Crystal record: Hg3Zn4Te7 (R3m)

The starting structure is that of ZnTe (F-43m), with 3/7 of the Zn replaced by Hg in one ordered arrangement.

VASP relaxed the cell in r2SCAN, with PBE PAW potentials (Zn, Te, Hg), a 450 eV cutoff, Gaussian smearing of 0.02 eV. That geometry also served for G0W0@r2SCAN (VASP). A copy was also relaxed with PBEsol (VASP).

Computing times, on virtual CPUs of a shared AMD EPYC server
Method | k-points | One run
r2SCAN (VASP) | 6×6×6 | 5.7 min on 16 CPUs
PBEsol (VASP) | 6×6×6 | 3.3 min on 6 CPUs
HSE06 (VASP) | 4×4×4 | 51 min on 16 CPUs
G0W0@r2SCAN (VASP) | 3×3×3 | 99 min on 16 CPUs
One run is the wall time to compute the 14-atom cell from scratch, at fixed geometry with those k-points, plus any analysis of its bands, orbitals and charges, which differs between methods.

The G0W0@r2SCAN gap is rough, as its basis and k-mesh aren't fully converged. Spin-orbit coupling is left out of the properties listed below, though the crystal holds Hg and Te.

The crystal is trigonal (R3m). Its primitive cell in POSCAR format:
Hg3Zn4Te7
1.0
-2.2291 3.8608 0
2.2291 3.8608 0
-2.2291 -1.2869 -25.5846
Zn Te Hg
4 7 3
Direct
0.6415 0.7171 0.0756
0.9295 0.141 0.2114
0.5001 0.9997 0.4996
0.0709 0.8583 0.7874
0.9641 0.0718 0.1076
0.2523 0.4953 0.243
0.5346 0.9309 0.3963
0.8231 0.3539 0.5308
0.1053 0.7895 0.6842
0.3937 0.2126 0.8189
0.6758 0.6483 0.9725
0.2157 0.5686 0.3529
0.7864 0.4272 0.6408
0.357 0.286 0.929

Property | Method and value
Band gap (eV) | r2SCAN gives 0.47, G0W0@r2SCAN gives 0.96, PBEsol gives 0.06
Formation energy (eV/atom) | r2SCAN gives −0.383, PBEsol gives −0.268
Volume per atom (Å³) | r2SCAN gives 31.45, PBEsol gives 30.71
Harmonic-mean electron mass (m_e) | r2SCAN gives 0.046

In r2SCAN the gap is direct; the valence edge is mainly Te p; the conduction edge is mainly Te s, Hg s and Zn s.

At 0 K, the machine-learned potential PET-OMat-S finds no imaginary vibration in a supercell of 56 atoms.